Rb3LaBr6 (C2/m)

This crystal was modelled from Rb3LaCl6 (P-1) by replacing Cl by Br.

Method
r2SCAN: meta-GGA DFT (our DFT code), gave the structure
HSE06: hybrid DFT (our DFT code), at the r2SCAN geometry
PBEsol: plane-wave DFT (our DFT code), relaxed for itself
SevenNet-0: machine-learned potential, relaxed for itself

Computing times, on virtual CPUs of a shared Intel Xeon server
Method | k-points | One run
r2SCAN (our DFT code) | 4×4×4 | 2.6 min on 1 CPU
PBEsol (our DFT code) | 4×4×4 | 84 s on 1 CPU
HSE06 (our DFT code) | 2×2×2 | 1.7 min on 1 CPU
DD-RSH-CAM (VASP) | 2×2×2 | not given
HSE06+BSE (VASP) | 3×3×3 | not given
SevenNet-0 | n/a | under 1 s on 1 CPU
One run is the wall time to compute the 10-atom cell from scratch, at fixed geometry with those k-points, plus any analysis of its bands, orbitals and charges, which differs between methods. One run of DD-RSH-CAM (VASP) leaves out the run for its permittivity. The time of a method with +BSE in its name includes its semilocal bands and screening, but not the run whose gap it borrows.

The formation energy's elemental references include the Br2 molecule.

Structure
Monoclinic, C2/m (No. 12), with a = 14.277 Å, b = 8.420 Å, c = 8.554 Å, β = 123.0°
Br 8j (0.0766, 0.257, 0.348), 4i (0.2770, 0, 0.150)
Rb 2a (0, 0, 0), 4i (0.2449, 0, 0.718)
La 2d (0, 1/2, 1/2)

La has 6 Br at 2.94 to 2.95 Å.

Stability
At 0 K, r2SCAN finds a vibration that is very soft or unstable.

Properties
Property | r2SCAN | HSE06 | PBEsol | SevenNet-0
Band gap (eV) | 4.57 | 5.50 | 4.15 | n/a
Formation energy (eV/atom) | −2.225 | n/a | −1.981 | −2.003
Volume per atom (Å³) | 43.13 | n/a | 41.70 | 44.34
Mean electronic permittivity | 2.58 | n/a | 2.77 | n/a
Highest TO phonon at Γ (cm⁻¹) | 164 | n/a | 164 | 148

In r2SCAN the gap is nearly direct; the valence edge is mainly Br p; the conduction edge is mainly La f. The hybrid DD-RSH-CAM in the program VASP disagrees on the band gap, giving 7.51 eV.